Relaxed structures: Ca2La4Sn2CN

In Ca2La4Sn2CN, every C atom was replaced by O, P or As. Each began in the structure of Ca2La4Sn2CN, and the atoms and the lattice relaxed within its symmetry.

Ca2La4Sn2CN (I4/mmm), relaxed in MS0 (VASP):
{"group": "I4/mmm", "cell": {"a": 7.266, "c": 9.999}, "sites": [["C", "2b", 0, 0, 0.5], ["Ca", "4e", 0, 0, 0.2483], ["La", "8h", 0.2496, 0.2496, 0], ["N", "2a", 0, 0, 0], ["Sn", "4d", 0, 0.5, 0.25]]}

Ca2La4Sn2CN (I4/mmm), relaxed in HISS (our DFT code):
{"group": "I4/mmm", "cell": {"a": 7.303, "c": 9.938}, "sites": [["C", "2b", 0, 0, 0.5], ["Ca", "4e", 0, 0, 0.2474], ["La", "8h", 0.2499, 0.2499, 0.5], ["N", "2a", 0, 0, 0], ["Sn", "4d", 0, 0.5, 0.25]]}

Ca2La4Sn2CN (I4/mmm), relaxed in WC (SIESTA):
{"group": "I4/mmm", "cell": {"a": 7.257, "c": 9.865}, "sites": [["C", "2b", 0, 0, 0.5], ["Ca", "4e", 0, 0, 0.2481], ["La", "8h", 0.2494, 0.2494, 0], ["N", "2a", 0, 0, 0], ["Sn", "4d", 0, 0.5, 0.25]]}

Ca2La4Sn2ON (I4/mmm), relaxed in PBEsol (our DFT code):
{"group": "I4/mmm", "cell": {"a": 7.084, "c": 9.707}, "sites": [["Ca", "4e", 0, 0, 0.2509], ["La", "8h", 0.2471, 0.2471, 0], ["N", "2a", 0, 0, 0], ["O", "2b", 0, 0, 0.5], ["Sn", "4d", 0, 0.5, 0.25]]}

Ca2La4Sn2ON (I4/mmm), relaxed in MS0 (VASP):
{"group": "I4/mmm", "cell": {"a": 7.141, "c": 9.832}, "sites": [["Ca", "4e", 0, 0, 0.2521], ["La", "8h", 0.2462, 0.2462, 0], ["N", "2a", 0, 0, 0], ["O", "2b", 0, 0, 0.5], ["Sn", "4d", 0, 0.5, 0.25]]}

Ca2La4Sn2ON (I4/mmm), relaxed in HSE06 (our DFT code):
{"group": "I4/mmm", "cell": {"a": 7.171, "c": 9.799}, "sites": [["Ca", "4e", 0, 0, 0.2513], ["La", "8h", 0.2464, 0.2464, 0], ["N", "2a", 0, 0, 0], ["O", "2b", 0, 0, 0.5], ["Sn", "4d", 0, 0.5, 0.25]]}

Ca2La4Sn2ON (I4/mmm), relaxed in WC (SIESTA):
{"group": "I4/mmm", "cell": {"a": 7.131, "c": 9.712}, "sites": [["Ca", "4e", 0, 0, 0.251], ["La", "8h", 0.2474, 0.2474, 0], ["N", "2a", 0, 0, 0], ["O", "2b", 0, 0, 0.5], ["Sn", "4d", 0, 0.5, 0.25]]}

Ca2La4Sn2PN (I4/mmm), unstable to distortion according to a learned potential, relaxed in PBEsol (our DFT code):
{"group": "I4/mmm", "cell": {"a": 7.463, "c": 10.1}, "sites": [["Ca", "4e", 0, 0, 0.2375], ["La", "8h", 0.2376, 0.2376, 0], ["N", "2a", 0, 0, 0], ["P", "2b", 0, 0, 0.5], ["Sn", "4d", 0, 0.5, 0.25]]}

Ca2La4Sn2PN (I4/mmm), unstable to distortion according to a learned potential, relaxed in MS0 (VASP):
{"group": "I4/mmm", "cell": {"a": 7.527, "c": 10.277}, "sites": [["Ca", "4e", 0, 0, 0.2379], ["La", "8h", 0.2373, 0.2373, 0], ["N", "2a", 0, 0, 0], ["P", "2b", 0, 0, 0.5], ["Sn", "4d", 0, 0.5, 0.25]]}

Ca2La4Sn2PN (I4/mmm), unstable to distortion according to a learned potential, relaxed in HSE06 (our DFT code):
{"group": "I4/mmm", "cell": {"a": 7.552, "c": 10.21}, "sites": [["Ca", "4e", 0, 0, 0.2373], ["La", "8h", 0.238, 0.238, 0], ["N", "2a", 0, 0, 0], ["P", "2b", 0, 0, 0.5], ["Sn", "4d", 0, 0.5, 0.25]]}

Ca2La4Sn2PN (I4/mmm), unstable to distortion according to a learned potential, relaxed in WC (SIESTA):
{"group": "I4/mmm", "cell": {"a": 7.5, "c": 10.105}, "sites": [["Ca", "4e", 0, 0, 0.2376], ["La", "8h", 0.2384, 0.2384, 0], ["N", "2a", 0, 0, 0], ["P", "2b", 0, 0, 0.5], ["Sn", "4d", 0, 0.5, 0.25]]}

Ca2La4Sn2AsN (I4/mmm), unstable to distortion according to a learned potential, relaxed in PBEsol (our DFT code):
{"group": "I4/mmm", "cell": {"a": 7.537, "c": 10.171}, "sites": [["As", "2b", 0, 0, 0.5], ["Ca", "4e", 0, 0, 0.235], ["La", "8h", 0.2347, 0.2347, 0], ["N", "2a", 0, 0, 0], ["Sn", "4d", 0, 0.5, 0.25]]}

Ca2La4Sn2AsN (I4/mmm), unstable to distortion according to a learned potential, relaxed in MS0 (VASP):
{"group": "I4/mmm", "cell": {"a": 7.59, "c": 10.351}, "sites": [["As", "2b", 0, 0, 0.5], ["Ca", "4e", 0, 0, 0.2361], ["La", "8h", 0.2346, 0.2346, 0], ["N", "2a", 0, 0, 0], ["Sn", "4d", 0, 0.5, 0.25]]}

Ca2La4Sn2AsN (I4/mmm), unstable to distortion according to a learned potential, relaxed in HSE06 (our DFT code):
{"group": "I4/mmm", "cell": {"a": 7.627, "c": 10.281}, "sites": [["As", "2b", 0, 0, 0.5], ["Ca", "4e", 0, 0, 0.2348], ["La", "8h", 0.2352, 0.2352, 0], ["N", "2a", 0, 0, 0], ["Sn", "4d", 0, 0.5, 0.25]]}

Ca2La4Sn2AsN (I4/mmm), unstable to distortion according to a learned potential, relaxed in HISS (our DFT code):
{"group": "I4/mmm", "cell": {"a": 7.634, "c": 10.267}, "sites": [["As", "2b", 0, 0, 0.5], ["Ca", "4e", 0, 0, 0.2346], ["La", "8h", 0.2354, 0.2354, 0], ["N", "2a", 0, 0, 0], ["Sn", "4d", 0, 0.5, 0.25]]}

Ca2La4Sn2AsN (I4/mmm), unstable to distortion according to a learned potential, relaxed in WC (SIESTA):
{"group": "I4/mmm", "cell": {"a": 7.579, "c": 10.179}, "sites": [["As", "2b", 0, 0, 0.5], ["Ca", "4e", 0, 0, 0.235], ["La", "8h", 0.2355, 0.2355, 0], ["N", "2a", 0, 0, 0], ["Sn", "4d", 0, 0.5, 0.25]]}
